Relaxed structures: SnSiO4

In SnSiO4, every Sn atom was replaced by Ti or Pb. Each began in the structure of SnSiO4, and the atoms and the lattice relaxed within its symmetry.

SnSiO4 (C2221), relaxed in r2SCAN (our DFT code):
{"group": "C222_1", "cell": {"a": 7.206, "b": 7.228, "c": 7.417}, "sites": [["O", "8c", 0.046, 0.3174, 0.5298], ["O", "8c", 0.2038, 0.0206, 0.8167], ["Si", "4a", 0.1741, 0.5, 0.5], ["Sn", "4b", 0, 0.1815, 0.75]]}

SnSiO4 (C2221), relaxed in LAK (VASP):
{"group": "C222_1", "cell": {"a": 7.187, "b": 7.29, "c": 7.45}, "sites": [["O", "8c", 0.0444, 0.3186, 0.53], ["O", "8c", 0.2049, 0.0206, 0.8179], ["Si", "4a", 0.172, 0.5, 0.5], ["Sn", "4b", 0, 0.1814, 0.75]]}

SnSiO4 (C2221), relaxed in HSE06 (our DFT code):
{"group": "C222_1", "cell": {"a": 7.467, "b": 7.472, "c": 7.526}, "sites": [["O", "8c", 0.065, 0.3273, 0.542], ["O", "8c", 0.1911, 0.0368, 0.8238], ["Si", "4a", 0.1896, 0.5, 0.5], ["Sn", "4b", 0, 0.1931, 0.75]]}

TiSiO4 (C2221), relaxed in r2SCAN (our DFT code):
{"group": "C222_1", "cell": {"a": 7.89, "b": 7.89, "c": 7.89}, "sites": [["O", "8c", 0.1174, 0.1326, 0.8694], ["O", "8c", 0.1194, 0.3695, 0.6326], ["Si", "4b", 0, 0.251, 0.75], ["Ti", "4a", 0.249, 0, 0]]}

TiSiO4 (C2221), relaxed in PBEsol (our DFT code):
{"group": "C222_1", "cell": {"a": 7.899, "b": 7.899, "c": 7.899}, "sites": [["O", "8c", 0.1177, 0.1323, 0.8698], ["O", "8c", 0.1198, 0.3698, 0.6323], ["Si", "4b", 0, 0.251, 0.75], ["Ti", "4a", 0.249, 0, 0]]}

TiSiO4 (C2221), relaxed in LAK (VASP):
{"group": "C222_1", "cell": {"a": 7.913, "b": 7.914, "c": 7.924}, "sites": [["O", "8c", 0.1175, 0.1325, 0.8683], ["O", "8c", 0.1184, 0.3684, 0.6326], ["Si", "4b", 0, 0.2505, 0.75], ["Ti", "4a", 0.2495, 0, 0]]}

TiSiO4 (C2221), relaxed in HSE06 (our DFT code):
{"group": "C222_1", "cell": {"a": 7.869, "b": 7.869, "c": 7.868}, "sites": [["O", "8c", 0.1177, 0.1323, 0.8696], ["O", "8c", 0.1196, 0.3696, 0.6323], ["Si", "4b", 0, 0.2509, 0.75], ["Ti", "4a", 0.2491, 0, 0]]}

PbSiO4 (C2221), relaxed in r2SCAN (our DFT code) (doubtful):
{"group": "C222_1", "cell": {"a": 6.269, "b": 7.27, "c": 7.85}, "sites": [["O", "8c", 0.0076, 0.3125, 0.9854], ["O", "8c", 0.2336, 0.0002, 0.1804], ["Pb", "4b", 0, 0.1889, 0.75], ["Si", "4a", 0.1361, 0.5, 0.5]]}

PbSiO4 (C2221), relaxed in PBEsol (our DFT code):
{"group": "C222_1", "cell": {"a": 6.414, "b": 7.048, "c": 7.986}, "sites": [["O", "8c", 0.0031, 0.305, 0.513], ["O", "8c", 0.2331, 0.0026, 0.1808], ["Pb", "4b", 0, 0.1902, 0.75], ["Si", "4a", 0.1442, 0.5, 0.5]]}

PbSiO4 (C2221), relaxed in LAK (VASP) (doubtful: it relaxed to a cell whose proportions differ from the given one's by over 8%):
{"group": "C222_1", "cell": {"a": 5.883, "b": 7.66, "c": 7.779}, "sites": [["O", "8c", 0.0386, 0.3219, 0.9836], ["O", "8c", 0.2407, 0.0015, 0.8208], ["Pb", "4b", 0, 0.1905, 0.75], ["Si", "4a", 0.114, 0.5, 0.5]]}

TiSiO4 (C2221), held on the lattice of SnSiO4, relaxed in r2SCAN (our DFT code):
{"group": "C222_1", "cell": {"a": 7.205, "b": 7.23, "c": 7.416}, "sites": [["O", "8c", 0.055, 0.3241, 0.5543], ["O", "8c", 0.1921, 0.0457, 0.8237], ["Si", "4a", 0.1826, 0.5, 0.5], ["Ti", "4b", 0, 0.1866, 0.75]]}

TiSiO4 (C2221), held on the lattice of SnSiO4, relaxed in PBEsol (our DFT code):
{"group": "C222_1", "cell": {"a": 7.229, "b": 7.251, "c": 7.477}, "sites": [["O", "8c", 0.0575, 0.325, 0.5567], ["O", "8c", 0.1899, 0.0482, 0.8249], ["Si", "4a", 0.1853, 0.5, 0.5], ["Ti", "4b", 0, 0.1888, 0.75]]}

TiSiO4 (C2221), held on the lattice of SnSiO4, relaxed in LAK (VASP):
{"group": "C222_1", "cell": {"a": 7.194, "b": 7.289, "c": 7.45}, "sites": [["O", "8c", 0.0534, 0.3248, 0.5542], ["O", "8c", 0.1942, 0.0451, 0.8245], ["Si", "4a", 0.18, 0.5, 0.5], ["Ti", "4b", 0, 0.1852, 0.75]]}

TiSiO4 (C2221), held on the lattice of SnSiO4, relaxed in HSE06 (our DFT code):
{"group": "C222_1", "cell": {"a": 7.467, "b": 7.471, "c": 7.526}, "sites": [["O", "8c", 0.0757, 0.3368, 0.5688], ["O", "8c", 0.1776, 0.0644, 0.8349], ["Si", "4a", 0.1997, 0.5, 0.5], ["Ti", "4b", 0, 0.2013, 0.75]]}
